Relaxed structures: Ni2Zn2Ge

Films of Ni2Zn2Ge with (10-10) faces were cut to different thicknesses. Each has the bulk's composition, and bare surfaces. Indices refer to the conventional cell of the ordered crystal (P-3m1). The in-plane lattice was held at the bulk's, and all atoms relaxed.

The (10-10) surface of Ni2Zn2Ge (P-3m1), 3.4 Å film, relaxed in r2SCAN:
5
Lattice="3.9433 0 0 0 4.9904 0 0 0 15.2726" pbc="T T F"
Zn 0 3.105 6.464
Ni 0 0.72 6.674
Ge 1.972 0 7.636
Ni 0 4.27 8.598
Zn 0 1.885 8.808

The (10-10) surface of Ni2Zn2Ge (P-3m1), 3.4 Å film, relaxed in PBEsol:
5
Lattice="3.933 0 0 0 4.9709 0 0 0 15.2726" pbc="T T F"
Zn 0 3.096 6.465
Ni 0 0.716 6.671
Ge 1.966 0 7.636
Ni 0 4.255 8.602
Zn 0 1.875 8.808

The (10-10) surface of Ni2Zn2Ge (P-3m1), 6.8 Å film, relaxed in r2SCAN:
10
Lattice="3.9433 0 0 0 4.9904 0 0 0 18.6816" pbc="T T F"
Ni 0 0.672 6.604
Zn 0 3.077 6.655
Ge 1.972 0.24 7.577
Ni 0 4.339 8.759
Zn 0 1.828 8.932
Zn 1.972 3.162 9.749
Ni 1.972 0.651 9.922
Ge 0 4.751 11.105
Zn 1.972 1.913 12.027
Ni 1.972 4.318 12.078

The (10-10) surface of Ni2Zn2Ge (P-3m1), 6.8 Å film, relaxed in PBEsol:
10
Lattice="3.933 0 0 0 4.9709 0 0 0 18.6816" pbc="T T F"
Ni 0 0.681 6.607
Zn 0 3.08 6.662
Ge 1.966 0.241 7.576
Ni 0 4.331 8.763
Zn 0 1.828 8.932
Zn 1.966 3.143 9.749
Ni 1.966 0.64 9.919
Ge 0 4.73 11.105
Zn 1.966 1.891 12.02
Ni 1.966 4.29 12.075

The (10-10) surface of Ni2Zn2Ge (P-3m1), 10.2 Å film, relaxed in r2SCAN:
15
Lattice="3.9433 0 0 0 4.9904 0 0 0 22.0906" pbc="T T F"
Ni 0 0.714 6.592
Zn 0 3.124 6.636
Ge 1.972 0.205 7.566
Ni 0 4.356 8.742
Zn 0 1.867 8.898
Ni 1.972 0.632 9.894
Zn 1.972 3.147 9.907
Ge 0 0 11.045
Zn 1.972 1.844 12.184
Ni 1.972 4.358 12.196
Zn 0 3.123 13.192
Ni 0 0.634 13.349
Ge 1.972 4.785 14.524
Zn 0 1.867 15.455
Ni 0 4.276 15.499

The (10-10) surface of Ni2Zn2Ge (P-3m1), 10.2 Å film, relaxed in PBEsol:
15
Lattice="3.933 0 0 0 4.9709 0 0 0 22.0906" pbc="T T F"
Ni 0 0.714 6.601
Zn 0 3.115 6.646
Ge 1.966 0.201 7.574
Ni 0 4.343 8.75
Zn 0 1.865 8.905
Ni 1.966 0.63 9.898
Zn 1.966 3.132 9.91
Ge 0 0 11.045
Zn 1.966 1.839 12.18
Ni 1.966 4.34 12.192
Zn 0 3.106 13.185
Ni 0 0.628 13.341
Ge 1.966 4.77 14.517
Zn 0 1.856 15.445
Ni 0 4.257 15.489

The (10-10) surface of Ni2Zn2Ge (P-3m1), 13.6 Å film, relaxed in r2SCAN:
20
Lattice="3.9433 0 0 0 4.9904 0 0 0 25.4996" pbc="T T F"
Ni 0 0.696 6.591
Zn 0 3.104 6.628
Ge 1.972 0.21 7.564
Ni 0 4.353 8.739
Zn 0 1.868 8.904
Ni 1.972 0.649 9.887
Zn 1.972 3.151 9.9
Ge 0 4.954 11.043
Zn 1.972 1.874 12.169
Ni 1.972 4.354 12.177
Ni 0 0.636 13.323
Zn 0 3.116 13.33
Ge 1.972 0.036 14.457
Zn 0 1.839 15.599
Ni 0 4.341 15.613
Zn 1.972 3.122 16.596
Ni 1.972 0.638 16.76
Ge 0 4.78 17.936
Zn 1.972 1.886 18.872
Ni 1.972 4.295 18.909

The (10-10) surface of Ni2Zn2Ge (P-3m1), 13.6 Å film, relaxed in PBEsol:
20
Lattice="3.933 0 0 0 4.9709 0 0 0 25.4996" pbc="T T F"
Ni 0 0.701 6.604
Zn 0 3.101 6.644
Ge 1.966 0.209 7.576
Ni 0 4.341 8.752
Zn 0 1.867 8.915
Ni 1.966 0.646 9.896
Zn 1.966 3.138 9.906
Ge 0 4.936 11.048
Zn 1.966 1.87 12.168
Ni 1.966 4.337 12.18
Ni 0 0.634 13.32
Zn 0 3.101 13.331
Ge 1.966 0.035 14.451
Zn 0 1.833 15.594
Ni 0 4.325 15.604
Zn 1.966 3.104 16.585
Ni 1.966 0.63 16.748
Ge 0 4.762 17.924
Zn 1.966 1.87 18.856
Ni 1.966 4.27 18.895
